Monoclinic Ni2Pd2Au3In2 from first principles

This crystal was modelled from Pd4Au3In2 (C2/m) by replacing 50% of the Pd by Ni in an ordered pattern.

The DFT code relaxed the cell in r2SCAN, with the DFT code's soft PAW datasets, plane waves to 500 eV, Gaussian smearing of 0.1 eV. A copy was also relaxed with the hybrid HSE06, PBEsol and the machine-learned potential MACE-MPA-0.

Computing times, on virtual CPUs of a shared AMD EPYC server
Method | k-points | One run
r2SCAN | 8×8×4 | 2.4 min on 1 CPU
PBEsol | 8×8×4 | 2 min on 1 CPU
r2SCAN (second run) | 8×8×4 | 78 s on 1 CPU
HSE06 | 8×8×4 | 79 s on 8 CPUs
HSEsol | 8×8×4 | 81 s on 8 CPUs
MACE-MPA-0 | n/a | under 1 s on 1 CPU
One run is the wall time to compute the 9-atom cell from scratch, at fixed geometry with those k-points, plus any analysis of its bands, orbitals and charges, which differs between methods.

The properties listed below are for a state with no moment on Ni. HSE06 tends to make a metal's bands too wide and its moments too large, so a GGA is often nearer to measurement. The density of states is a broadened average over interpolated bands, and can be 20% or more from the value at the Fermi level itself.

The crystal is monoclinic (Cm). Its primitive cell in POSCAR format:
Ni2Pd2Au3In2
1.0
4.2661 -2.0362 -0.0783
4.2661 2.0362 -0.0783
-1.7993 0 8.2613
Pd Ni In Au
2 2 2 3
Direct
0.9991 0.9991 0.3262
0.666 0.666 0.8903
0.9975 0.9975 0.67
0.3338 0.3338 0.1098
0.3306 0.3306 0.7811
0.6698 0.6698 0.2166
0.999 0.999 0.9992
0.3397 0.3397 0.4452
0.6645 0.6645 0.5617

Property | r2SCAN | HSE06 | PBEsol | MACE-MPA-0
Formation energy (eV/atom) | −0.191 | −0.249 | −0.197 | −0.179
Volume per atom (Å³) | 15.88 | 15.93 | 15.55 | 16.35
Bulk modulus (GPa) | 154 | n/a | 166 | 125
Density of states within 0.4 eV of E_F (states/eV per atom) | 0.54 | 0.31 | 0.57 | n/a
Shear modulus (GPa) | 33 | n/a | 36 | 32
Debye temperature from elasticity (K) | 210 | n/a | 220 | 207

It has no band gap in r2SCAN. It has none in HSE06 or HSEsol either.

At 0 K, PBEsol finds no imaginary vibration at the zone centre. Its r2SCAN energy of mixing from Pd4Au3In2 and Ni4Au3In2 in the C2/m structure is +26 meV/atom.